Crystal record: Mo4ZnInC2 (P-6m2)

Mo4ZnInC2 was derived from Mo4ZnGaC2 (P-6m2) by replacing Ga by In.

How was it computed?
r2SCAN: meta-GGA DFT, gave the structure
HSE06: hybrid DFT, relaxed for itself
PBEsol: plane-wave DFT, relaxed for itself

Computing times, on virtual CPUs of a shared AMD EPYC server
Method | k-points | One run
r2SCAN | 15×15×3 | 60 s on 1 CPU
PBEsol | 15×15×3 | 48 s on 1 CPU
r2SCAN+rVV10 | 15×15×3 | 60 s on 1 CPU
HSE06 | 12×12×3 | 64 s on 6 CPUs
One run is the wall time to compute the 8-atom cell from scratch, at fixed geometry with those k-points, plus any analysis of its bands, orbitals and charges, which differs between methods.

The formation energy's elemental references include diamond-cubic C. The resistivity is only the part that phonons cause in a perfect, ordered crystal, by the Boltzmann equation with harmonic phonons and no thermal expansion. In tests, half of 74 compounds measured 1.1 to 2 times r2SCAN's value, or 1.2 to 2.1 times PBEsol's, in part from their defects. A quarter measured more, carbides often several times as much, and a few about a third less than was computed. The mean over directions is the inverse of the mean conductivity, and is near a polycrystal's value. HSE06 tends to make a metal's bands too wide and its moments too large, so a GGA is often nearer to measurement. The density of states is a broadened average over interpolated bands, and can be 20% or more from the value at the Fermi level itself.

Where are the atoms?
Hexagonal, P-6m2 (No. 187), with a = 3.073 Å, c = 13.578 Å
C 2h (1/3, 2/3, 0.2403)
Zn 1e (2/3, 1/3, 0)
In 1b (0, 0, 1/2)
Mo 2i (2/3, 1/3, 0.3251), 2g (0, 0, 0.1565)

What does the calculation predict?
Property | r2SCAN | HSE06 | PBEsol
Formation energy (eV/atom) | −0.040 | −0.014 | −0.063
Volume per atom (Å³) | 13.88 | 13.73 | 13.63
Resistivity from phonons at 300 K (mean over directions), in μΩ cm | 28.1 | n/a | 26.5
Bulk modulus (GPa) | n/a | n/a | 193
Density of states at E_F (states/eV per atom) | 0.52 | 0.38 | 0.56

It has no band gap in r2SCAN, and the states at the Fermi level are mainly Mo d. It has none in HSE06 either.

What is known of its stability?
At 0 K, r2SCAN finds no imaginary vibration in a supercell of 400 atoms.